Relaxed structures: Li

Biaxial strain was applied to pure Li in the (11-20) plane. Positive strain is tensile. The atoms and the rest of the lattice relaxed, so that the only stress is the imposed one.

Li (P63/mmc), relaxed in PBE+D3 (GPAW):
{"group": "P6_3/mmc", "cell": {"a": 2.991, "c": 4.878}, "sites": [["Li", "2c", "1/3", "2/3", 0.25]]}

Li (P63/mmc), relaxed in optB88-vdW (SIESTA):
{"group": "P6_3/mmc", "cell": {"a": 3.049, "c": 4.992}, "sites": [["Li", "2c", "1/3", "2/3", 0.25]]}

Li (P63/mmc), +1.2% biaxial strain in the (11-20) plane, relaxed in PBEsol (Quantum ESPRESSO):
{"group": "Cmcm", "cell": {"a": 3.032, "b": 5.364, "c": 5.048}, "sites": [["Li", "4c", 0, 0.3378, 0.25]]}

Li (P63/mmc), +1.2% biaxial strain in the (11-20) plane, relaxed in optB88-vdW (SIESTA):
{"group": "Cmcm", "cell": {"a": 3.022, "b": 5.344, "c": 5.051}, "sites": [["Li", "4c", 0, 0.3385, 0.25]]}

Li (P63/mmc), +2.4% biaxial strain in the (11-20) plane, relaxed in PBEsol (Quantum ESPRESSO):
{"group": "Cmcm", "cell": {"a": 3.007, "b": 5.427, "c": 5.108}, "sites": [["Li", "4c", 0, 0.3414, 0.25]]}

Li (P63/mmc), +2.4% biaxial strain in the (11-20) plane, relaxed in optB88-vdW (SIESTA):
{"group": "Cmcm", "cell": {"a": 3.002, "b": 5.407, "c": 5.111}, "sites": [["Li", "4c", 0, 0.3414, 0.25]]}

Li (P63/mmc), +3.6% biaxial strain in the (11-20) plane, relaxed in PBEsol (Quantum ESPRESSO):
{"group": "Cmcm", "cell": {"a": 2.985, "b": 5.491, "c": 5.168}, "sites": [["Li", "4c", 0, 0.3442, 0.25]]}

Li (P63/mmc), +3.6% biaxial strain in the (11-20) plane, relaxed in PBE+D3 (GPAW):
{"group": "Cmcm", "cell": {"a": 2.914, "b": 5.367, "c": 5.053}, "sites": [["Li", "4c", 0, 0.3454, 0.25]]}

Li (P63/mmc), +3.6% biaxial strain in the (11-20) plane, relaxed in r2SCAN (GPAW):
{"group": "Cmcm", "cell": {"a": 3.028, "b": 5.569, "c": 5.246}, "sites": [["Li", "4c", 0, 0.3442, 0.25]]}

Li (P63/mmc), +3.6% biaxial strain in the (11-20) plane, relaxed in optB88-vdW (SIESTA):
{"group": "Cmcm", "cell": {"a": 2.984, "b": 5.471, "c": 5.171}, "sites": [["Li", "4c", 0, 0.3439, 0.25]]}

Li (P63/mmc), +3.6% biaxial strain in the (11-20) plane, other dimensions held, relaxed in PBEsol (Quantum ESPRESSO):
{"group": "Cmcm", "cell": {"a": 3.06, "b": 5.491, "c": 5.168}, "sites": [["Li", "4c", 0, 0.3403, 0.25]]}

Li (P63/mmc), +3.6% biaxial strain in the (11-20) plane, other dimensions held, relaxed in optB88-vdW (SIESTA):
{"group": "Cmcm", "cell": {"a": 3.049, "b": 5.471, "c": 5.171}, "sites": [["Li", "4c", 0, 0.3407, 0.25]]}
